Relaxed structures: Sr3V2O8

In Sr3V2O8, a fraction x of the Sr atoms was replaced by Mg. Every composition used one cell of 13 atoms with 3 of these sites, and the atoms and the lattice relaxed.

Sr3V2O8 (R-3m), relaxed in HSE06 (VASP):
{"group": "R-3m", "cell": {"a": 5.642, "c": 20.061}, "sites": [["O", "6c", 0, 0, 0.3222], ["O", "18h", 0.0041, 0.5021, 0.2323], ["Sr", "3a", 0, 0, 0], ["Sr", "6c", 0, 0, 0.2016], ["V", "6c", 0, 0, 0.4059]]}

Sr2MgV2O8 (R-3m), unstable to distortion according to a learned potential, relaxed in PBEsol (Quantum ESPRESSO):
{"group": "R-3m", "cell": {"a": 5.59, "c": 19.061}, "sites": [["Mg", "3a", 0, 0, 0], ["O", "6c", 0, 0, 0.3124], ["O", "18h", 0.0086, 0.5043, 0.7587], ["Sr", "6c", 0, 0, 0.1939], ["V", "6c", 0, 0, 0.3985]]}

Sr2MgV2O8 (R-3m), unstable to distortion according to a learned potential, relaxed in r2SCAN (VASP):
{"group": "R-3m", "cell": {"a": 5.62, "c": 19.167}, "sites": [["Mg", "3a", 0, 0, 0], ["O", "6c", 0, 0, 0.3123], ["O", "18h", 0.0075, 0.5038, 0.7579], ["Sr", "6c", 0, 0, 0.1936], ["V", "6c", 0, 0, 0.3979]]}

SrMg2V2O8 (R3m), unstable to distortion according to a learned potential, relaxed in PBEsol (Quantum ESPRESSO):
{"group": "R3m", "cell": {"a": 5.603, "c": 17.699}, "sites": [["Mg", "3a", 0, 0, 0.0045], ["Mg", "3a", 0, 0, 0.8188], ["O", "3a", 0, 0, 0.3083], ["O", "3a", 0, 0, 0.6998], ["O", "9b", 0.0123, 0.5061, 0.7549], ["O", "9b", 0.1699, 0.3398, 0.571], ["Sr", "3a", 0, 0, 0.1864], ["V", "3a", 0, 0, 0.3995], ["V", "3a", 0, 0, 0.605]]}

SrMg2V2O8 (R3m), unstable to distortion according to a learned potential, relaxed in r2SCAN (VASP):
{"group": "R3m", "cell": {"a": 5.63, "c": 17.706}, "sites": [["Mg", "3a", 0, 0, 0.0051], ["Mg", "3a", 0, 0, 0.821], ["O", "3a", 0, 0, 0.3078], ["O", "3a", 0, 0, 0.7008], ["O", "9b", 0.0115, 0.5057, 0.7536], ["O", "9b", 0.1695, 0.339, 0.5714], ["Sr", "3a", 0, 0, 0.1855], ["V", "3a", 0, 0, 0.3989], ["V", "3a", 0, 0, 0.6058]]}

Mg3V2O8 (R-3m), unstable to distortion according to a learned potential, relaxed in HSE06 (VASP):
{"group": "R-3m", "cell": {"a": 5.571, "c": 16.149}, "sites": [["Mg", "3a", 0, 0, 0], ["Mg", "6c", 0, 0, 0.1719], ["O", "6c", 0, 0, 0.2914], ["O", "18h", 0.0088, 0.5044, 0.758], ["V", "6c", 0, 0, 0.3931]]}

Mg3V2O8 (R-3m), unstable to distortion according to a learned potential, relaxed in PBEsol (Quantum ESPRESSO):
{"group": "R-3m", "cell": {"a": 5.559, "c": 16.261}, "sites": [["Mg", "3a", 0, 0, 0], ["Mg", "6c", 0, 0, 0.1735], ["O", "6c", 0, 0, 0.2922], ["O", "18h", 0.0111, 0.5055, 0.7589], ["V", "6c", 0, 0, 0.394]]}

Mg3V2O8 (R-3m), unstable to distortion according to a learned potential, relaxed in r2SCAN (VASP):
{"group": "R-3m", "cell": {"a": 5.574, "c": 16.178}, "sites": [["Mg", "3a", 0, 0, 0], ["Mg", "6c", 0, 0, 0.1719], ["O", "6c", 0, 0, 0.2907], ["O", "18h", 0.011, 0.5055, 0.7582], ["V", "6c", 0, 0, 0.3932]]}
